Relaxed structures: ZrAuGaSn

One point defect at a time was put into ZrAuGaSn: Au-on-Zr antisite; Au vacancy; Ga-on-Au antisite. The perfect cell has 32 atoms. Its lattice was held, and the atoms relaxed.

ZrAuGaSn (Pmmm), relaxed in r2SCAN:
{"group": "Pmmm", "cell": {"a": 4.057, "b": 4.242, "c": 4.483}, "sites": [["Au", "1g", 0, 0.5, 0.5], ["Ga", "1f", 0.5, 0.5, 0], ["Sn", "1d", 0.5, 0, 0.5], ["Zr", "1a", 0, 0, 0]]}

ZrAuGaSn (Pmmm), relaxed in PBEsol:
{"group": "Pmmm", "cell": {"a": 4.021, "b": 4.219, "c": 4.44}, "sites": [["Au", "1g", 0, 0.5, 0.5], ["Ga", "1f", 0.5, 0.5, 0], ["Sn", "1d", 0.5, 0, 0.5], ["Zr", "1a", 0, 0, 0]]}

ZrAuGaSn (Pmmm), relaxed in r2SCAN+SOC:
{"group": "Pmmm", "cell": {"a": 4.054, "b": 4.236, "c": 4.475}, "sites": [["Au", "1g", 0, 0.5, 0.5], ["Ga", "1f", 0.5, 0.5, 0], ["Sn", "1d", 0.5, 0, 0.5], ["Zr", "1a", 0, 0, 0]]}

A neutral Au-on-Zr antisite in ZrAuGaSn (Pmmm), 32-atom cell, relaxed in r2SCAN:
{"group": "Fmmm", "cell": {"a": 8.966, "b": 16.227, "c": 16.969}, "sites": [["Au", "4a", 0, 0, 0], ["Au", "16j", 0.25, 0.25, 0.1237], ["Au", "16n", 0.2292, 0, 0.1269], ["Ga", "16m", 0, 0.123, 0.1251], ["Ga", "16m", 0, 0.1283, 0.3782], ["Sn", "16k", 0.25, 0.1248, 0.25], ["Sn", "16o", 0.2469, 0.1216, 0], ["Zr", "4b", 0, 0, 0.5], ["Zr", "8c", 0, 0.25, 0.25], ["Zr", "8h", 0, 0.247, 0], ["Zr", "8i", 0, 0, 0.263]]}

A neutral Au-on-Zr antisite in ZrAuGaSn (Pmmm), 32-atom cell, relaxed in PBEsol:
{"group": "Fmmm", "cell": {"a": 8.881, "b": 16.082, "c": 16.876}, "sites": [["Au", "4a", 0, 0, 0], ["Au", "16j", 0.25, 0.25, 0.1238], ["Au", "16n", 0.2327, 0, 0.1266], ["Ga", "16m", 0, 0.123, 0.125], ["Ga", "16m", 0, 0.128, 0.3778], ["Sn", "16k", 0.25, 0.1248, 0.25], ["Sn", "16o", 0.247, 0.1219, 0], ["Zr", "4b", 0, 0, 0.5], ["Zr", "8c", 0, 0.25, 0.25], ["Zr", "8h", 0, 0.2474, 0], ["Zr", "8i", 0, 0, 0.2616]]}

A neutral Au vacancy in ZrAuGaSn (Pmmm), 32-atom cell, relaxed in r2SCAN:
{"group": "Fmmm", "cell": {"a": 8.966, "b": 16.227, "c": 16.969}, "sites": [["Au", "4a", 0, 0, 0], ["Au", "8c", 0, 0.25, 0.25], ["Au", "8h", 0, 0.2482, 0], ["Au", "8i", 0, 0, 0.2473], ["Ga", "16k", 0.25, 0.1255, 0.25], ["Ga", "16o", 0.2465, 0.1227, 0.5], ["Sn", "16m", 0, 0.1229, 0.3779], ["Sn", "16m", 0, 0.125, 0.1237], ["Zr", "16j", 0.25, 0.25, 0.1247], ["Zr", "16n", 0.2491, 0, 0.3746]]}

A neutral Au vacancy in ZrAuGaSn (Pmmm), 32-atom cell, relaxed in PBEsol:
{"group": "Fmmm", "cell": {"a": 8.881, "b": 16.082, "c": 16.876}, "sites": [["Au", "4b", 0, 0, 0.5], ["Au", "8c", 0, 0.25, 0.25], ["Au", "8h", 0, 0.2479, 0.5], ["Au", "8i", 0, 0, 0.252], ["Ga", "16k", 0.25, 0.1255, 0.25], ["Ga", "16o", 0.2482, 0.1227, 0], ["Sn", "16m", 0, 0.1228, 0.1215], ["Sn", "16m", 0, 0.125, 0.3758], ["Zr", "16j", 0.25, 0.25, 0.1247], ["Zr", "16n", 0.2497, 0, 0.1256]]}

A neutral Ga-on-Au antisite in ZrAuGaSn (Pmmm), 32-atom cell, relaxed in r2SCAN:
{"group": "Fmmm", "cell": {"a": 8.966, "b": 16.227, "c": 16.969}, "sites": [["Au", "4a", 0, 0, 0], ["Au", "8c", 0, 0.25, 0.25], ["Au", "8h", 0, 0.2498, 0], ["Au", "8i", 0, 0, 0.2467], ["Ga", "4b", 0, 0, 0.5], ["Ga", "16k", 0.25, 0.1225, 0.25], ["Ga", "16o", 0.2458, 0.1284, 0], ["Sn", "16m", 0, 0.1227, 0.1245], ["Sn", "16m", 0, 0.1283, 0.3729], ["Zr", "16j", 0.25, 0.25, 0.1262], ["Zr", "16n", 0.2374, 0, 0.3808]]}

A neutral Ga-on-Au antisite in ZrAuGaSn (Pmmm), 32-atom cell, relaxed in PBEsol:
{"group": "Fmmm", "cell": {"a": 8.881, "b": 16.082, "c": 16.876}, "sites": [["Au", "4b", 0, 0, 0.5], ["Au", "8c", 0, 0.25, 0.25], ["Au", "8h", 0, 0.2499, 0], ["Au", "8i", 0, 0, 0.2528], ["Ga", "4a", 0, 0, 0], ["Ga", "16k", 0.25, 0.1225, 0.25], ["Ga", "16o", 0.2462, 0.1286, 0.5], ["Sn", "16m", 0, 0.1229, 0.3754], ["Sn", "16m", 0, 0.1281, 0.127], ["Zr", "16j", 0.25, 0.25, 0.1263], ["Zr", "16n", 0.2384, 0, 0.1193]]}

A neutral Ga-on-Au antisite in ZrAuGaSn (Pmmm), 32-atom cell, relaxed in r2SCAN+SOC:
{"group": "Fmmm", "cell": {"a": 8.949, "b": 16.216, "c": 16.945}, "sites": [["Au", "4a", 0, 0, 0], ["Au", "8c", 0, 0.25, 0.25], ["Au", "8h", 0, 0.2498, 0], ["Au", "8i", 0, 0, 0.2465], ["Ga", "4b", 0, 0, 0.5], ["Ga", "16k", 0.25, 0.1224, 0.25], ["Ga", "16o", 0.2456, 0.1285, 0], ["Sn", "16m", 0, 0.1226, 0.1245], ["Sn", "16m", 0, 0.1284, 0.3727], ["Zr", "16j", 0.25, 0.25, 0.1263], ["Zr", "16n", 0.2374, 0, 0.3808]]}
